Relaxed structures: YLuO3

In YLuO3, every Y atom was replaced by Al, Sc or La. Each began in the structure of YLuO3, and the atoms and the lattice relaxed within its symmetry.

YLuO3 (R-3c), unstable to distortion according to a learned potential, relaxed in r2SCAN (VASP):
{"group": "R-3c", "cell": {"a": 5.835, "c": 14.264}, "sites": [["Lu", "6b", 0, 0, 0], ["O", "18e", 0, 0.3702, 0.25], ["Y", "6a", 0, 0, 0.25]]}

YLuO3 (R-3c), unstable to distortion according to a learned potential, relaxed in SCAN (VASP):
{"group": "R-3c", "cell": {"a": 5.82, "c": 14.215}, "sites": [["Lu", "6b", 0, 0, 0], ["O", "18e", 0, 0.3708, 0.25], ["Y", "6a", 0, 0, 0.25]]}

AlLuO3 (R-3c), relaxed in r2SCAN (VASP):
{"group": "R-3c", "cell": {"a": 5.363, "c": 15.377}, "sites": [["Al", "6a", 0, 0, 0.25], ["Lu", "6b", 0, 0, 0], ["O", "18e", 0, 0.3198, 0.75]]}

AlLuO3 (R-3c), relaxed in PBEsol (VASP):
{"group": "R-3c", "cell": {"a": 5.361, "c": 15.215}, "sites": [["Al", "6a", 0, 0, 0.25], ["Lu", "6b", 0, 0, 0], ["O", "18e", 0, 0.3219, 0.75]]}

AlLuO3 (R-3c), relaxed in SCAN (VASP):
{"group": "R-3c", "cell": {"a": 5.349, "c": 15.28}, "sites": [["Al", "6a", 0, 0, 0.25], ["Lu", "6b", 0, 0, 0], ["O", "18e", 0, 0.3204, 0.75]]}

ScLuO3 (R-3c), unstable to distortion according to a learned potential, relaxed in r2SCAN (VASP):
{"group": "R-3c", "cell": {"a": 5.658, "c": 14.523}, "sites": [["Lu", "6b", 0, 0, 0], ["O", "18e", 0, 0.349, 0.25], ["Sc", "6a", 0, 0, 0.25]]}

ScLuO3 (R-3c), unstable to distortion according to a learned potential, relaxed in SCAN (VASP):
{"group": "R-3c", "cell": {"a": 5.645, "c": 14.47}, "sites": [["Lu", "6b", 0, 0, 0], ["O", "18e", 0, 0.3498, 0.25], ["Sc", "6a", 0, 0, 0.25]]}

LaLuO3 (R-3c), unstable to distortion according to a learned potential, relaxed in r2SCAN (VASP):
{"group": "R-3c", "cell": {"a": 5.971, "c": 14.393}, "sites": [["La", "6a", 0, 0, 0.25], ["Lu", "6b", 0, 0, 0], ["O", "18e", 0, 0.3891, 0.25]]}

LaLuO3 (R-3c), unstable to distortion according to a learned potential, relaxed in SCAN (VASP):
{"group": "R-3c", "cell": {"a": 5.949, "c": 14.39}, "sites": [["La", "6a", 0, 0, 0.25], ["Lu", "6b", 0, 0, 0], ["O", "18e", 0, 0.3893, 0.25]]}

ScLuO3 (R-3c), held on the lattice of YLuO3, relaxed in r2SCAN (VASP):
{"group": "R-3c", "cell": {"a": 5.835, "c": 14.262}, "sites": [["Lu", "6b", 0, 0, 0], ["O", "18e", 0, 0.3444, 0.25], ["Sc", "6a", 0, 0, 0.25]]}

ScLuO3 (R-3c), held on the lattice of YLuO3, relaxed in SCAN (VASP):
{"group": "R-3c", "cell": {"a": 5.821, "c": 14.215}, "sites": [["Lu", "6b", 0, 0, 0], ["O", "18e", 0, 0.3453, 0.25], ["Sc", "6a", 0, 0, 0.25]]}
